Relaxed structures: VSi

A uniaxial stress strained VSi along [001]. Positive strain is tensile. The atoms and the rest of the lattice relaxed, so that the only stress is the imposed one.

VSi (Amm2), -1% uniaxial strain along [001], relaxed in PBE (VASP):
{"group": "Amm2", "cell": {"a": 3.883, "b": 3.009, "c": 4.505}, "sites": [["Si", "2b", 0.5, 0, 0.6179], ["V", "2a", 0, 0, 0.9836]]}

VSi (Amm2), -0.5% uniaxial strain along [001], relaxed in PBE (VASP):
{"group": "Amm2", "cell": {"a": 3.883, "b": 2.999, "c": 4.528}, "sites": [["Si", "2b", 0.5, 0, 0.6192], ["V", "2a", 0, 0, 0.9823]]}

VSi (Amm2), +0.5% uniaxial strain along [001], relaxed in PBE (VASP):
{"group": "Amm2", "cell": {"a": 3.885, "b": 2.979, "c": 4.573}, "sites": [["Si", "2b", 0.5, 0, 0.6216], ["V", "2a", 0, 0, 0.9799]]}

VSi (Amm2), +1% uniaxial strain along [001], relaxed in PBE (VASP):
{"group": "Amm2", "cell": {"a": 3.886, "b": 2.968, "c": 4.596}, "sites": [["Si", "2b", 0.5, 0, 0.6229], ["V", "2a", 0, 0, 0.9786]]}

VSi (Amm2), +1% uniaxial strain along [001], other dimensions held, relaxed in PBE (VASP):
{"group": "Amm2", "cell": {"a": 3.884, "b": 2.989, "c": 4.596}, "sites": [["Si", "2b", 0.5, 0, 0.6219], ["V", "2a", 0, 0, 0.9796]]}
